Computed properties of Rb2SBr6 (Fm-3m)

This crystal was modelled from Rb2TeBr6 (Fm-3m) by replacing Te by S.

We optimised the atoms and lattice with plane-wave HSE06 in VASP, keeping the symmetry. For comparison we relaxed it with r2SCAN (VASP).

Computing times, on virtual CPUs of a shared AMD EPYC server
Method | k-points | One run
HSE06 (VASP) | 4×4×4 | not given
r2SCAN (VASP) | 4×4×4 | not given
MS2 (GPAW) | 4×4×4 | 2.5 min on 2 CPUs
v2-sregTM (VASP) | 4×4×4 | not given
DD-r2SCANH (VASP) | 2×2×2 | not given
One run is the wall time to compute the 9-atom cell from scratch, at fixed geometry with those k-points, plus any analysis of its bands, orbitals and charges, which differs between methods. One run of DD-r2SCANH (VASP) leaves out the run for its permittivity.

The formation energy's elemental references include the Br2 molecule and the S8 molecule. For the thermal conductivity, force constants were fitted to randomly displaced supercells, with k-meshes of their own, for the phonons' Boltzmann equation with three-phonon, four-phonon and isotope scattering. The crystal is perfect, ordered and at its 0 K volume, and conduction and scattering by electrons are left out. With r2SCAN or PBEsol, half of about 90 measured crystals came within a fifth and nine in ten within a factor of 2, not counting the softest and most anharmonic, for which no value is given. Heat that tunnels between modes is added, by Wigner's formula. Where no program gave Born charges under r2SCAN, PBEsol's were used, which in eleven tests changed a value by up to 4%. Where vibrations are sensitive to thermal motion, as here, PBEsol has typically come out a sixth too low.

Property | HSE06 | r2SCAN
Band gap (eV) | 2.36 | 1.58
Formation energy (eV/atom) | −0.867 | −1.054
Volume per atom (Å³) | 33.21 | 32.03
Mean lattice thermal conductivity at 300 K (W/(m K)) | n/a | 0.691

In HSE06 the gap is indirect; the valence edge is mainly Br p; the conduction edge is mainly S p and Br p. Local-orbital PBEsol+D3 in the program SIESTA disagrees on the volume per atom, giving 28.88 Å³. The hybrid DD-r2SCANH in the program VASP disagrees on the band gap, giving 3.04 eV.

At 0 K, PBEsol in the program GPAW finds no imaginary vibration at the zone centre.

The crystal is cubic (Fm-3m). Its primitive cell in POSCAR format:
Rb2SBr6
1.0
0 5.3066 5.3066
5.3066 0 5.3066
5.3066 5.3066 0
Br Rb S
6 2 1
Direct
0.7664 0.2336 0.2336
0.2336 0.7664 0.7664
0.2336 0.7664 0.2336
0.7664 0.2336 0.7664
0.2336 0.2336 0.7664
0.7664 0.7664 0.2336
0.25 0.25 0.25
0.75 0.75 0.75
0 0 0